Trigonal ZnSnS3 from first principles

This crystal was modelled from CdSnS3 (R-3; itself made from CdSnO3 by substitution) by replacing Cd by Zn.

GPAW relaxed the cell in PBE+D3(BJ), with GPAW's PBE PAW data sets, plane waves to 550 eV, Gaussian smearing of 0.02 eV, D3(BJ) dispersion. That geometry also served for r2SCAN (VASP). A copy was also relaxed with the machine-learned potential PET-OMat-S+D3(BJ).

Computing times, on virtual CPUs of a shared server
Method | k-points | One run
PBE+D3(BJ) (GPAW) | 5×5×5 | 4.1 min on 2 CPUs
r2SCAN (VASP) | 5×5×5 | not given
PET-OMat-S+D3(BJ) | n/a | under 1 s on 1 CPU
One run is the wall time to compute the 10-atom cell from scratch, at fixed geometry with those k-points, plus any analysis of its bands, orbitals and charges, which differs between methods.

The formation energy's elemental references include the S8 molecule.

The crystal is trigonal (R-3). Its primitive cell in POSCAR format:
ZnSnS3
1.0
3.1862 1.8396 5.9484
-3.1862 1.8396 5.9484
0 -3.6791 5.9484
S Zn Sn
6 2 2
Direct
0.4228 0.0521 0.7661
0.2339 0.5772 0.9479
0.9479 0.2339 0.5772
0.0521 0.7661 0.4228
0.7661 0.4228 0.0521
0.5772 0.9479 0.2339
0.4131 0.4131 0.4131
0.5869 0.5869 0.5869
0.1626 0.1626 0.1626
0.8374 0.8374 0.8374

Property | Method and value
Band gap (eV) | PBE+D3(BJ) gives 1.16, r2SCAN gives 1.65
Formation energy (eV/atom) | PBE+D3(BJ) gives −0.593, PET-OMat-S+D3(BJ) gives −0.578
Volume per atom (Å³) | PBE+D3(BJ) gives 20.92, PET-OMat-S+D3(BJ) gives 20.96
Bulk modulus (GPa) | PET-OMat-S+D3(BJ) gives 44
Harmonic-mean electron mass (m_e) | PBE+D3(BJ) gives 0.132

In PBE+D3(BJ) the gap is indirect; the valence edge is mainly S p.

At 0 K, PET-OMat-S+D3(BJ) finds no imaginary vibration in a supercell of 80 atoms.